Orthorhombic YSc3Pd8Cu4 from first principles

This crystal was modelled from ScPd2Cu (I4/mmm) by replacing 25% of the Sc by Y in an ordered pattern.

Method
Structure relaxed by r2SCAN in the program VASP. Relaxed separately: PBEsol (VASP) and the machine-learned potential SevenNet-l3i5.

Computing times, on virtual CPUs of a shared Intel Xeon server
Method | k-points | One run
r2SCAN (VASP) | 6×6×6 | 7.2 min on 16 CPUs
PBEsol (VASP) | 6×6×6 | 2.9 min on 12 CPUs
SevenNet-l3i5 | n/a | 1.4 s on 1 CPU
One run is the wall time to compute the 16-atom cell from scratch, at fixed geometry with those k-points, plus any analysis of its bands, orbitals and charges, which differs between methods.

The density of states is a broadened average over interpolated bands, and can be 20% or more from the value at the Fermi level itself.

Structure
data_YSc3Pd8Cu4
_symmetry_space_group_name_H-M 'Immm'
_symmetry_Int_Tables_number 71
_cell_length_a 5.802
_cell_length_b 7.433
_cell_length_c 11.619
_cell_angle_alpha 90
_cell_angle_beta 90
_cell_angle_gamma 90
loop_
_atom_site_label
_atom_site_fract_x
_atom_site_fract_y
_atom_site_fract_z
Y1 0 0 0
Sc1 0.5 0 0.2461
Sc2 0 0 0.5
Cu1 0 0.5 0
Cu2 0 0 0.2497
Cu3 0.5 0 0
Pd1 0.253 0.2583 0.1272

Properties
Property | Method and value
Formation energy (eV/atom) | r2SCAN gives −0.679, PBEsol gives −0.660, SevenNet-l3i5 gives −0.683
Volume per atom (Å³) | r2SCAN gives 15.66, PBEsol gives 15.25, SevenNet-l3i5 gives 16.08
Bulk modulus (GPa) | SevenNet-l3i5 gives 125
Density of states within 0.4 eV of E_F (states/eV per atom) | r2SCAN gives 0.30, PBEsol gives 0.33

It has no band gap in r2SCAN.

Stability
At 0 K, SevenNet-l3i5 finds no imaginary vibration in a supercell of 32 atoms. Its r2SCAN energy of mixing from ScPd2Cu and YPd2Cu in the I4/mmm structure is +5 meV/atom.